Relaxed structures: MgCdZn4S6

In MgCdZn4S6, one Cd atom in 4 was replaced by Al or In. All runs used one cell of 48 atoms, in which the atoms and the lattice relaxed.

Al substituting for Cd in MgCdZn4S6 (R3m), 1 in 4, relaxed in r2SCAN:
{"group": "R3m", "cell": {"a": 7.788, "c": 57.374}, "sites": [["Al", "3a", 0, 0, 0.3887], ["Cd", "9b", 0.0016, 0.5008, 0.3912], ["Mg", "3a", 0, 0, 0.2755], ["Mg", "9b", 0, 0.5, 0.2767], ["S", "3a", 0, 0, 0.0394], ["S", "3a", 0, 0, 0.2074], ["S", "3a", 0, 0, 0.3183], ["S", "3a", 0, 0, 0.4294], ["S", "3a", 0, 0, 0.5952], ["S", "3a", 0, 0, 0.8217], ["S", "9b", 0.0009, 0.5004, 0.208], ["S", "9b", 0.0013, 0.5007, 0.3198], ["S", "9b", 0.0016, 0.5008, 0.4349], ["S", "9b", 0.0016, 0.5008, 0.5948], ["S", "9b", 0.0248, 0.5124, 0.0402], ["S", "9b", 0.1683, 0.3366, 0.1538], ["Zn", "3a", 0, 0, 0.1664], ["Zn", "3a", 0, 0, 0.5544], ["Zn", "3a", 0, 0, 0.7813], ["Zn", "3a", 0, 0, 0.9989], ["Zn", "9b", 0.0009, 0.5005, 0.1673], ["Zn", "9b", 0.0045, 0.5022, 0.9984], ["Zn", "9b", 0.1667, 0.3335, 0.8873], ["Zn", "9b", 0.1668, 0.3335, 0.1132]]}

Al substituting for Cd in MgCdZn4S6 (R3m), 1 in 4, relaxed in PBEsol:
{"group": "R3m", "cell": {"a": 7.742, "c": 57.058}, "sites": [["Al", "3a", 0, 0, 0.3891], ["Cd", "9b", 0.0002, 0.5001, 0.3913], ["Mg", "3a", 0, 0, 0.2756], ["Mg", "9b", 0, 0.5, 0.2768], ["S", "3a", 0, 0, 0.0394], ["S", "3a", 0, 0, 0.2073], ["S", "3a", 0, 0, 0.3188], ["S", "3a", 0, 0, 0.43], ["S", "3a", 0, 0, 0.5949], ["S", "3a", 0, 0, 0.8216], ["S", "9b", 0.0008, 0.5004, 0.2078], ["S", "9b", 0.0015, 0.5008, 0.3201], ["S", "9b", 0.0016, 0.5008, 0.4348], ["S", "9b", 0.0016, 0.5008, 0.5945], ["S", "9b", 0.0223, 0.5111, 0.0404], ["S", "9b", 0.1681, 0.3363, 0.1538], ["Zn", "3a", 0, 0, 0.1663], ["Zn", "3a", 0, 0, 0.5541], ["Zn", "3a", 0, 0, 0.7811], ["Zn", "3a", 0, 0, 0.9988], ["Zn", "9b", 0.0009, 0.5005, 0.1672], ["Zn", "9b", 0.0041, 0.5021, 0.9987], ["Zn", "9b", 0.1668, 0.3335, 0.8871], ["Zn", "9b", 0.1668, 0.3336, 0.1131]]}

In substituting for Cd in MgCdZn4S6 (R3m), 1 in 4, spin-polarized, relaxed in r2SCAN:
{"group": "R3m", "cell": {"a": 7.772, "c": 58.119}, "sites": [["Cd", "9b", 0.1671, 0.3341, 0.7242], ["In", "3a", 0, 0, 0.3909], ["Mg", "3a", 0, 0, 0.276], ["Mg", "9b", 0.1669, 0.3338, 0.6092], ["S", "3a", 0, 0, 0.0385], ["S", "3a", 0, 0, 0.2084], ["S", "3a", 0, 0, 0.3183], ["S", "3a", 0, 0, 0.4379], ["S", "3a", 0, 0, 0.5943], ["S", "3a", 0, 0, 0.8212], ["S", "9b", 0.0026, 0.5013, 0.8219], ["S", "9b", 0.1667, 0.3335, 0.9277], ["S", "9b", 0.1668, 0.3336, 0.5412], ["S", "9b", 0.167, 0.334, 0.7679], ["S", "9b", 0.1675, 0.3349, 0.6514], ["S", "9b", 0.1686, 0.3373, 0.371], ["Zn", "3a", 0, 0, 0.1684], ["Zn", "3a", 0, 0, 0.5541], ["Zn", "3a", 0, 0, 0.781], ["Zn", "3a", 0, 0, 0.9983], ["Zn", "9b", 0.0005, 0.5003, 0.5542], ["Zn", "9b", 0.0023, 0.5012, 0.7818], ["Zn", "9b", 0.1667, 0.3334, 0.5009], ["Zn", "9b", 0.1677, 0.3355, 0.3308]]}

In substituting for Cd in MgCdZn4S6 (R3m), 1 in 4, spin-polarized, relaxed in PBEsol:
{"group": "R3m", "cell": {"a": 7.732, "c": 57.699}, "sites": [["Cd", "9b", 0.1677, 0.3355, 0.7245], ["In", "3a", 0, 0, 0.3907], ["Mg", "3a", 0, 0, 0.2762], ["Mg", "9b", 0.1669, 0.3338, 0.6093], ["S", "3a", 0, 0, 0.0388], ["S", "3a", 0, 0, 0.2081], ["S", "3a", 0, 0, 0.3189], ["S", "3a", 0, 0, 0.4367], ["S", "3a", 0, 0, 0.5941], ["S", "3a", 0, 0, 0.8212], ["S", "9b", 0.0016, 0.5008, 0.8217], ["S", "9b", 0.1668, 0.3335, 0.5411], ["S", "9b", 0.1669, 0.3338, 0.7679], ["S", "9b", 0.1669, 0.3338, 0.9275], ["S", "9b", 0.1674, 0.3349, 0.6519], ["S", "9b", 0.1695, 0.3389, 0.3715], ["Zn", "3a", 0, 0, 0.168], ["Zn", "3a", 0, 0, 0.5539], ["Zn", "3a", 0, 0, 0.7809], ["Zn", "3a", 0, 0, 0.9984], ["Zn", "9b", 0.0003, 0.5002, 0.5539], ["Zn", "9b", 0.0022, 0.5011, 0.7815], ["Zn", "9b", 0.1667, 0.3335, 0.5008], ["Zn", "9b", 0.1678, 0.3357, 0.3311]]}
